Crystal record: Zr5NbC2N4 (Amm2)

This crystal was derived from Ta5NbC2N4 (Amm2; itself made from TaN by substitution) by replacing Ta by Zr.

The geometry is from r2SCAN (500 eV cutoff) under symmetry constraints. Single-point runs followed with the hybrid HSE06. Values from PBEsol and the machine-learned potential MACE-MPA-0 follow a separate relaxation.

Computing times, on virtual CPUs of a shared Intel Xeon server
Method | k-points | One run
r2SCAN | 6×8×8 | 4 min on 1 CPU
PBEsol | 6×8×8 | 2 min on 1 CPU
r2SCAN+SOC | 6×8×8 | 7.2 min on 6 CPUs
HSE06 | 6×8×8 | 2.9 min on 8 CPUs
HSEsol | 6×8×8 | 2.6 min on 8 CPUs
MACE-MPA-0 | n/a | under 1 s on 1 CPU
One run is the wall time to compute the 12-atom cell from scratch, at fixed geometry with those k-points, plus any analysis of its bands, orbitals and charges, which differs between methods.

The formation energy's elemental references include diamond-cubic C. HSE06 tends to make a metal's bands too wide and its moments too large, so a GGA is often nearer to measurement. The density of states is a broadened average over interpolated bands, and can be 20% or more from the value at the Fermi level itself.

Property | r2SCAN | HSE06 | PBEsol | MACE-MPA-0
Formation energy (eV/atom) | −1.149 | n/a | −1.071 | −1.000
Volume per atom (Å³) | 13.34 | n/a | 13.02 | 13.31
Bulk modulus (GPa) | n/a | n/a | 216 | 211
Density of states within 0.4 eV of E_F (states/eV per atom) | 0.50 | 0.42 | 0.53 | n/a
Shear modulus (GPa) | n/a | n/a | 78 | 86
Debye temperature from elasticity (K) | n/a | n/a | 484 | 511

It has no band gap in r2SCAN. It has none in HSE06 or HSEsol either.

At 0 K, PBEsol finds an imaginary vibration in a supercell of 96 atoms, which may only come from too few k-points.

The crystal is orthorhombic, Amm2 (No. 38), with a = 6.102 Å, b = 9.310 Å, c = 5.635 Å. Its sites are C 4d (0, 0.317, 0.307); N 2a (0, 0, 0.385), 4e (1/2, 0.303, 0.294), 2b (1/2, 0, 0.394); Nb 2a (0, 0, 0.018); Zr 8f (0.250, 0.167, 0.499), 2b (1/2, 0, 0.005).